Relaxed structures: Cs2FeGaS4

Biaxial strain was applied to Cs2FeGaS4 in the (001) plane. Positive strain is tensile. Indices refer to the conventional cell of the ordered crystal (C2). The atoms and the rest of the lattice relaxed, so that the only stress is the imposed one.

Cs2FeGaS4 (C2), spin-polarized, relaxed in LDA (VASP):
{"group": "C2", "cell": {"a": 7.184, "b": 11.741, "c": 5.617, "beta": 112.56}, "sites": [["Cs", "2a", 0, 0.1426, 0], ["Cs", "2b", 0, 0.8567, 0.5], ["Fe", "2b", 0, 0.4978, 0.5], ["Ga", "2a", 0, 0.5034, 0], ["S", "4c", 0.1866, 0.3944, 0.8417], ["S", "4c", 0.189, 0.6054, 0.3502]]}

Cs2FeGaS4 (C2), -3% biaxial strain in the (001) plane, spin-polarized, relaxed in LDA (VASP):
{"group": "C2", "cell": {"a": 10.828, "b": 11.39, "c": 6.97, "beta": 104.03}, "sites": [["Cs", "2a", 0, 0.1077, 0], ["Cs", "2b", 0, 0.6077, 0.5], ["Cs", "4c", 0.2498, 0.8917, 0.7501], ["Fe", "2a", 0, 0.7472, 0], ["Fe", "2b", 0, 0.2473, 0.5], ["Ga", "4c", 0.25, 0.7539, 0.25], ["S", "4c", 0.0758, 0.8582, 0.2675], ["S", "4c", 0.0758, 0.3582, 0.7675], ["S", "4c", 0.1697, 0.6415, 0.9806], ["S", "4c", 0.1697, 0.1416, 0.4805]]}

Cs2FeGaS4 (C2), -1.5% biaxial strain in the (001) plane, spin-polarized, relaxed in LDA (VASP):
{"group": "C2", "cell": {"a": 10.797, "b": 11.566, "c": 7.077, "beta": 104.8}, "sites": [["Cs", "2a", 0, 0.1071, 0], ["Cs", "2b", 0, 0.607, 0.5], ["Cs", "4c", 0.2498, 0.3922, 0.2501], ["Fe", "2a", 0, 0.7475, 0], ["Fe", "2b", 0, 0.2475, 0.5], ["Ga", "4c", 0.25, 0.2537, 0.75], ["S", "4c", 0.0753, 0.3567, 0.7658], ["S", "4c", 0.0753, 0.8567, 0.2658], ["S", "4c", 0.1703, 0.6431, 0.9823], ["S", "4c", 0.1703, 0.143, 0.4824]]}

Cs2FeGaS4 (C2), +1.5% biaxial strain in the (001) plane, spin-polarized, relaxed in LDA (VASP):
{"group": "C2", "cell": {"a": 7.293, "b": 11.919, "c": 5.59, "beta": 112.7}, "sites": [["Cs", "2a", 0, 0.1429, 0], ["Cs", "2b", 0, 0.8561, 0.5], ["Fe", "2b", 0, 0.4981, 0.5], ["Ga", "2a", 0, 0.5031, 0], ["S", "4c", 0.1851, 0.3959, 0.8429], ["S", "4c", 0.1875, 0.604, 0.3513]]}

Cs2FeGaS4 (C2), +3% biaxial strain in the (001) plane, spin-polarized, relaxed in LDA (VASP):
{"group": "C2", "cell": {"a": 7.4, "b": 12.095, "c": 5.568, "beta": 112.92}, "sites": [["Cs", "2a", 0, 0.1433, 0], ["Cs", "2b", 0, 0.8556, 0.5], ["Fe", "2b", 0, 0.4984, 0.5], ["Ga", "2a", 0, 0.5028, 0], ["S", "4c", 0.1836, 0.3973, 0.8442], ["S", "4c", 0.186, 0.6027, 0.3525]]}

Cs2FeGaS4 (C2), +3% biaxial strain in the (001) plane, other dimensions held, spin-polarized, relaxed in LDA (VASP):
{"group": "C2", "cell": {"a": 7.401, "b": 12.095, "c": 5.642, "beta": 113.15}, "sites": [["Cs", "2a", 0, 0.1432, 0], ["Cs", "2b", 0, 0.8557, 0.5], ["Fe", "2b", 0, 0.4981, 0.5], ["Ga", "2a", 0, 0.5031, 0], ["S", "4c", 0.1829, 0.3979, 0.8442], ["S", "4c", 0.1852, 0.602, 0.3523]]}
